Relaxed structures: Cd3ZnS4

One point defect at a time was put into Cd3ZnS4: S vacancy (site 2 of 4); Cd vacancy (site 3 of 3); H interstitial. The perfect cell has 32 atoms. Its lattice was held, and the atoms relaxed.

A neutral S vacancy (site 2 of 4) in Cd3ZnS4 (Cc), 32-atom cell, relaxed in r2SCAN:
31
Lattice="0 -8.1416 0 -4.7185 4.0708 -6.6454 9.3827 -4.0708 -6.607" pbc="T T T"
S 5.09 -7.127 -12.506
S 5.167 -3.079 -12.294
Cd 5.217 -7.199 -9.954
Zn 1.785 -5.107 -9.973
Cd 1.821 -1.114 -9.969
Cd 5.772 -3.247 -9.709
S 3.997 -5.118 -9.184
S 0.636 1.088 -9.202
S 4.233 -1.219 -9.121
S 0.616 -3.196 -9.009
S 7.63 -7.199 -8.945
Cd 7.519 -3.184 -7.076
Cd 4.065 -5.112 -6.658
Cd 4.174 -9.167 -6.605
Zn 0.554 -3.013 -6.629
Cd -3.007 -1.01 -6.631
Cd 0.529 1.01 -6.626
Cd -3.015 3.032 -6.581
Zn 7.661 -7.245 -6.509
S 6.503 -5.272 -5.884
S 2.783 -3.048 -5.866
S 2.903 -7.159 -5.763
S 6.565 -9.195 -5.733
S -0.575 -4.938 -5.726
S -0.614 -1.104 -5.747
Zn -0.339 -4.475 -3.493
Cd 2.919 -2.943 -3.34
Cd 2.935 -7.157 -3.239
Cd -1.001 -0.665 -3.081
S 1.653 -5.038 -2.54
S 1.542 -0.979 -2.468

A neutral S vacancy (site 2 of 4) in Cd3ZnS4 (Cc), 32-atom cell, relaxed in PBEsol:
31
Lattice="0 -8.0728 0 -4.6751 4.0364 -6.5901 9.3045 -4.0364 -6.5578" pbc="T T T"
S 5.046 -7.063 -12.411
S 5.133 -3.048 -12.186
Cd 5.174 -7.139 -9.88
Zn 1.77 -5.063 -9.897
Cd 1.805 -1.1 -9.889
Cd 5.73 -3.22 -9.626
S 3.971 -5.072 -9.112
S 4.201 -1.211 -9.053
S 0.632 1.077 -9.125
S 7.561 -7.13 -8.875
S 0.615 -3.165 -8.941
Cd 7.454 -3.163 -7.038
Cd 4.142 -9.088 -6.557
Cd 4.037 -5.069 -6.607
Zn 0.552 -2.985 -6.574
Cd -2.977 -0.998 -6.572
Cd 0.525 1.002 -6.573
Zn 7.598 -7.184 -6.46
Cd -2.986 3.011 -6.526
S 6.45 -5.223 -5.838
S 2.768 -3.022 -5.82
S 6.515 -9.127 -5.697
S 2.882 -7.099 -5.719
S -0.568 -4.899 -5.688
S -0.608 -1.088 -5.689
Zn -0.339 -4.448 -3.461
Cd 2.891 -2.921 -3.314
Cd 2.911 -7.099 -3.217
Cd -0.991 -0.666 -3.056
S 1.649 -4.999 -2.513
S 1.528 -0.971 -2.448

A neutral Cd vacancy (site 3 of 3) in Cd3ZnS4 (Cc), 32-atom cell, spin-polarized, relaxed in r2SCAN:
31
Lattice="0 -8.1416 0 -4.7185 4.0708 -6.6454 9.3827 -4.0708 -6.607" pbc="T T T"
S 5.152 -3.068 -12.485
S 5.195 -7.132 -12.4
Cd 5.277 -3.064 -9.956
Cd 1.733 -1.017 -9.953
Cd 5.308 -7.118 -9.879
Zn 1.739 -5.088 -9.947
S 3.972 -5.082 -9.177
S 0.658 1.134 -9.233
S 0.641 -3.17 -9.051
S 4.106 -1.03 -9.067
S 7.675 -7.217 -8.931
Zn 0.686 -3.116 -6.694
Cd 7.543 -3.012 -6.651
Cd -2.937 -1.046 -6.667
Zn 7.63 -7.15 -6.571
Cd 4.005 -5.216 -6.636
Cd -2.887 -5.091 -6.562
Cd 4.053 -9.056 -6.532
S 6.469 -5.213 -5.888
S 2.864 -3.07 -5.871
S 2.647 -7.133 -5.83
S -0.566 -1.337 -5.849
S 6.482 -9.027 -5.681
S -0.571 -4.77 -5.611
Cd 2.966 -7.111 -3.35
Zn -0.573 -4.997 -3.281
Cd 2.981 -3.053 -3.327
Cd -0.564 -1.063 -3.329
S -1.673 1.142 -2.606
S 1.653 -5.073 -2.542
S 1.79 -1.015 -2.435

A neutral Cd vacancy (site 3 of 3) in Cd3ZnS4 (Cc), 32-atom cell, spin-polarized, relaxed in PBEsol (doubtful):
31
Lattice="0 -8.0728 0 -4.6751 4.0364 -6.5901 9.3045 -4.0364 -6.5578" pbc="T T T"
S 5.109 -3.041 -12.388
S 5.199 -7.065 -12.311
Zn 1.694 -5.06 -9.861
Cd 5.232 -3.037 -9.875
Cd 1.682 -0.993 -9.867
Cd 5.263 -7.058 -9.805
S 3.93 -5.043 -9.104
S 0.645 1.123 -9.089
S 0.63 -3.138 -8.957
S 4.055 -1.018 -9.001
S 7.622 -7.155 -8.895
Cd 3.956 -5.162 -6.579
Zn 0.599 -3.079 -6.586
Cd 7.503 -2.992 -6.585
Cd -2.852 -1.013 -6.602
Cd 4.005 -8.989 -6.481
Zn 7.558 -7.093 -6.54
Cd -2.816 -5.063 -6.504
S 2.602 -7.075 -5.78
S 6.405 -5.168 -5.841
S 2.809 -3.043 -5.824
S -0.485 -1.173 -5.843
S 6.417 -8.958 -5.643
S -0.507 -4.864 -5.6
Cd 2.949 -7.055 -3.322
Zn -0.559 -4.975 -3.29
Cd 2.98 -3.028 -3.302
Cd -0.556 -1.048 -3.35
S -1.664 1.123 -2.567
S 1.649 -5.03 -2.516
S 1.77 -1.012 -2.416

A neutral H interstitial in Cd3ZnS4 (Cc), 32-atom cell, relaxed in r2SCAN:
33
Lattice="0 -8.1416 0 -4.7185 4.0708 -6.6454 9.3827 -4.0708 -6.607" pbc="T T T"
S 5.288 -7.169 -12.368
S 5.14 -3.089 -12.403
Cd 1.582 -1.194 -10.003
Cd 5.484 -7.022 -9.902
Zn 1.756 -5.148 -9.889
Cd 5.285 -3.109 -9.879
S 0.633 1.043 -9.175
S 3.967 -5.136 -9.108
S 0.649 -3.278 -8.935
S 3.928 -0.736 -8.897
H 3.272 -7.724 -8.526
Cd 7.638 -11.204 -6.597
Zn 7.664 -7.216 -6.56
Cd 4.112 -5.157 -6.592
Zn 0.587 -3.139 -6.568
Cd -2.933 -1.029 -6.612
Cd 0.579 0.997 -6.601
Cd -2.867 -5.162 -6.509
Cd 4.182 -9.263 -6.331
S 6.543 -5.26 -5.867
S 2.81 -3.139 -5.807
S -0.512 -1.187 -5.849
S 2.939 -7.18 -5.674
S 6.573 -9.096 -5.601
S -0.491 -5.027 -5.634
Zn -0.54 -5.107 -3.275
Cd 2.926 -3.116 -3.282
Cd -0.561 -1.08 -3.287
Cd 2.974 -7.17 -3.156
S 1.657 -5.135 -2.481
S -1.67 1.106 -2.539
S 1.784 -1.083 -2.376
S -1.622 -3.222 -2.314

A neutral H interstitial in Cd3ZnS4 (Cc), 32-atom cell, relaxed in PBEsol:
33
Lattice="0 -8.0728 0 -4.6751 4.0364 -6.5901 9.3045 -4.0364 -6.5578" pbc="T T T"
S 5.102 -3.079 -12.252
Cd 5.536 -6.991 -9.894
Cd 1.61 -1.152 -9.882
Zn 1.719 -5.119 -9.81
Cd 5.114 -3.111 -9.712
S 0.6 1.035 -9.084
S 3.909 -5.24 -9.001
S 0.664 -3.238 -8.86
S 3.947 -0.724 -8.88
H 3.443 -7.453 -8.632
Cd -2.906 -1.007 -6.558
Zn 7.603 -7.157 -6.481
Cd 4.074 -5.128 -6.505
Zn 0.582 -3.114 -6.509
Cd 7.547 -3.041 -6.549
Cd 0.57 0.988 -6.544
Cd 4.132 -9.152 -6.357
Cd -2.851 2.923 -6.449
S 6.485 -5.216 -5.797
S -4.063 -3.077 -5.761
S 2.8 -3.099 -5.78
S -0.514 -1.174 -5.785
S 6.497 -9.027 -5.561
S 2.896 -7.125 -5.608
S -0.497 -4.987 -5.581
Cd 2.886 -3.089 -3.279
Cd -0.567 -1.039 -3.252
Zn -0.543 -5.084 -3.238
Cd 2.966 -7.121 -3.113
S 1.647 -5.099 -2.46
S -1.715 1.095 -2.518
S 1.759 -1.079 -2.352
S -1.566 -3.185 -2.272
